Relaxed structures: TaRhCuNi3

Superlattices of TaRhCuNi3 and TaRhCuPt3 were built with (0001) interfaces. Each has n planes of Ni and then n of Pt, and n was varied. Indices refer to the conventional cell of the ordered crystal (R3m). On the cubic axes of the simpler crystal in which Cu and Ni aren't told apart, (0001) is of the type {111}. Each stands free: its atoms and lattice relaxed, so the two kinds of layer share one in-plane lattice. The two pure crystals are given unstrained, in the same structure.

TaRhCuNi3 (R3m), relaxed in HSE06:
{"group": "R3m", "cell": {"a": 4.679, "c": 11.445}, "sites": [["Cu", "3a", 0, 0, 0.3768], ["Ni", "9b", 0, 0.5, 0.8757], ["Rh", "3a", 0, 0, 0.7502], ["Ta", "3a", 0, 0, 0.9958]]}

Ta2Rh2Cu2Ni3Pt3 (R3m), 1 + 1 superlattice, unstable to distortion according to a learned potential, relaxed in PBEsol:
{"group": "R3m", "cell": {"a": 5.004, "c": 22.75}, "sites": [["Cu", "3a", 0, 0, 0.3169], ["Cu", "3a", 0, 0, 0.8071], ["Ni", "9b", 0.0025, 0.5013, 0.0629], ["Pt", "9b", 0.1672, 0.3344, 0.895], ["Rh", "3a", 0, 0, 0.1155], ["Rh", "3a", 0, 0, 0.6312], ["Ta", "3a", 0, 0, 0.0039], ["Ta", "3a", 0, 0, 0.5015]]}

Ta2Rh2Cu2Ni3Pt3 (R3m), 1 + 1 superlattice, unstable to distortion according to a learned potential, relaxed in HSE06:
{"group": "R3m", "cell": {"a": 5.046, "c": 22.687}, "sites": [["Cu", "3a", 0, 0, 0.3168], ["Cu", "3a", 0, 0, 0.8066], ["Ni", "9b", 0.0055, 0.5027, 0.0633], ["Pt", "9b", 0.1671, 0.3343, 0.8946], ["Rh", "3a", 0, 0, 0.1124], ["Rh", "3a", 0, 0, 0.6309], ["Ta", "3a", 0, 0, 0.0043], ["Ta", "3a", 0, 0, 0.5056]]}

Ta2Rh2Cu2Ni3Pt3 (R3m), 2 + 2 superlattice, unstable to distortion according to a learned potential, relaxed in r2SCAN:
{"group": "R3m", "cell": {"a": 5.032, "c": 45.509}, "sites": [["Cu", "3a", 0, 0, 0.1514], ["Cu", "3a", 0, 0, 0.4062], ["Cu", "3a", 0, 0, 0.6607], ["Cu", "3a", 0, 0, 0.9059], ["Ni", "9b", 0.0001, 0.5, 0.0334], ["Ni", "9b", 0.1676, 0.3352, 0.1125], ["Pt", "9b", 0.0005, 0.5002, 0.5288], ["Pt", "9b", 0.0009, 0.5004, 0.2831], ["Rh", "3a", 0, 0, 0.062], ["Rh", "3a", 0, 0, 0.3174], ["Rh", "3a", 0, 0, 0.5612], ["Rh", "3a", 0, 0, 0.8055], ["Ta", "3a", 0, 0, 0.0047], ["Ta", "3a", 0, 0, 0.2524], ["Ta", "3a", 0, 0, 0.4988], ["Ta", "3a", 0, 0, 0.7501]]}

Ta2Rh2Cu2Ni3Pt3 (R3m), 2 + 2 superlattice, unstable to distortion according to a learned potential, relaxed in PBEsol:
{"group": "R3m", "cell": {"a": 5.008, "c": 45.383}, "sites": [["Cu", "3a", 0, 0, 0.0941], ["Cu", "3a", 0, 0, 0.3394], ["Cu", "3a", 0, 0, 0.5938], ["Cu", "3a", 0, 0, 0.8485], ["Ni", "9b", 0.0013, 0.5007, 0.2208], ["Ni", "9b", 0.1669, 0.3338, 0.3], ["Pt", "9b", 0.1669, 0.3339, 0.8045], ["Pt", "9b", 0.1671, 0.3342, 0.0502], ["Rh", "3a", 0, 0, 0.1939], ["Rh", "3a", 0, 0, 0.4387], ["Rh", "3a", 0, 0, 0.6829], ["Rh", "3a", 0, 0, 0.9379], ["Ta", "3a", 0, 0, 0.2498], ["Ta", "3a", 0, 0, 0.5013], ["Ta", "3a", 0, 0, 0.7478], ["Ta", "3a", 0, 0, 0.9955]]}

TaRhCuPt3 (R3m), unstable to distortion according to a learned potential, relaxed in PBEsol:
{"group": "R3m", "cell": {"a": 5.196, "c": 11.53}, "sites": [["Cu", "3a", 0, 0, 0.6238], ["Pt", "9b", 0.0004, 0.5002, 0.124], ["Rh", "3a", 0, 0, 0.2422], ["Ta", "3a", 0, 0, 0.0119]]}

TaRhCuPt3 (R3m), unstable to distortion according to a learned potential, relaxed in HSE06:
{"group": "R3m", "cell": {"a": 5.229, "c": 11.546}, "sites": [["Cu", "3a", 0, 0, 0.3769], ["Pt", "9b", 0, 0.5, 0.8766], ["Rh", "3a", 0, 0, 0.761], ["Ta", "3a", 0, 0, 0.9824]]}
